Relaxed structures: MnWCoNi

Biaxial strain was applied to MnWCoNi in the (001) plane. Positive strain is tensile. Indices refer to the conventional cell of the ordered crystal (Fmmm). The atoms and the rest of the lattice relaxed, so that the only stress is the imposed one.

MnWCoNi (Fmmm), -1.5% biaxial strain in the (001) plane, relaxed in LDA:
{"group": "Fmmm", "cell": {"a": 4.867, "b": 7.229, "c": 10.012}, "sites": [["Co", "8f", 0.25, 0.25, 0.25], ["Mn", "8i", 0, 0, 0.1151], ["Ni", "8e", 0.25, 0.25, 0], ["W", "8i", 0, 0, 0.3613]]}

MnWCoNi (Fmmm), -0.75% biaxial strain in the (001) plane, relaxed in LDA:
{"group": "Fmmm", "cell": {"a": 4.904, "b": 7.284, "c": 9.951}, "sites": [["Co", "8f", 0.25, 0.25, 0.25], ["Mn", "8i", 0, 0, 0.1149], ["Ni", "8e", 0.25, 0.25, 0], ["W", "8i", 0, 0, 0.3613]]}

MnWCoNi (Fmmm), +0.75% biaxial strain in the (001) plane, relaxed in LDA:
{"group": "Fmmm", "cell": {"a": 4.978, "b": 7.394, "c": 9.843}, "sites": [["Co", "8f", 0.25, 0.25, 0.25], ["Mn", "8i", 0, 0, 0.1143], ["Ni", "8e", 0.25, 0.25, 0], ["W", "8i", 0, 0, 0.361]]}

MnWCoNi (Fmmm), +1.5% biaxial strain in the (001) plane, relaxed in LDA:
{"group": "Fmmm", "cell": {"a": 5.015, "b": 7.449, "c": 9.796}, "sites": [["Co", "8f", 0.25, 0.25, 0.25], ["Mn", "8i", 0, 0, 0.1139], ["Ni", "8e", 0.25, 0.25, 0], ["W", "8i", 0, 0, 0.3608]]}

MnWCoNi (Fmmm), +1.5% biaxial strain in the (001) plane, other dimensions held, relaxed in LDA:
{"group": "Fmmm", "cell": {"a": 5.015, "b": 7.449, "c": 9.896}, "sites": [["Co", "8f", 0.25, 0.25, 0.25], ["Mn", "8i", 0, 0, 0.1142], ["Ni", "8e", 0.25, 0.25, 0], ["W", "8i", 0, 0, 0.3606]]}
